Tetragonal Rb2SrCdP2 from first principles

Rb2SrCdP2 was modelled from Rb2SrCdAs2 (P-4m2) by replacing As by P.

The geometry is from HSE06 (our DFT code, 420 eV cutoff) under symmetry constraints. Values from r2SCAN (our DFT code) and r2SCAN+D4+SOC (our DFT code) follow a separate relaxation.

Computing times, on virtual CPUs of a shared AMD EPYC server
Method | k-points | One run
HSE06 (our DFT code) | 5×5×3 | 49 s on 2 CPUs
HSE06 (VASP) | 3×3×2 | not given
r2SCAN (our DFT code) | 5×5×3 | 30 s on 1 CPU
r2SCAN+D4+SOC (our DFT code) | 5×5×3 | 53 s on 1 CPU
HSEsol (VASP) | 3×3×2 | not given
One run is the wall time to compute the 6-atom cell from scratch, at fixed geometry with those k-points, plus any analysis of its bands, orbitals and charges, which differs between methods. Semilocal runs correct the energies, forces and stresses of HSE06 (VASP) for a coarse k-mesh, and a single run's time leaves them out.

The formation energy's elemental references include orthorhombic P.

The crystal is tetragonal (P-4m2). Its primitive cell in JSON:
{"lattice_angstrom": [[4.875, 0.0, 0.0], [0.0, 4.875, 0.0], [0.0, 0.0, 8.007]], "species": ["P", "P", "Rb", "Rb", "Sr", "Cd"], "fractional": [[0.0, 0.5, 0.8038], [0.5, 0.0, 0.1962], [0.0, 0.5, 0.3638], [0.5, 0.0, 0.6362], [0.0, 0.0, 0.0], [0.5, 0.5, 0.0]]}

At 0 K, the machine-learned potential PET-OMAD-S finds no imaginary vibration in a supercell of 48 atoms.

Property | HSE06 | r2SCAN | r2SCAN+D4+SOC
Band gap (eV) | 1.41 | 1.11 | 1.13
Formation energy (eV/atom) | −0.595 | −0.687 | −0.665
Volume per atom (Å³) | 31.72 | 31.64 | 31.27
Harmonic-mean electron mass (m_e) | n/a | 0.166 | 0.168
Harmonic-mean hole mass (m_e) | n/a | n/a | 1.16

In HSE06 the gap is indirect; the conduction edge is mainly Cd s and P s. All-electron LDA in the program FLEUR disagrees on the band gap, giving 0.56 eV. WC in the program GPAW disagrees on the band gap, giving 0.68 eV.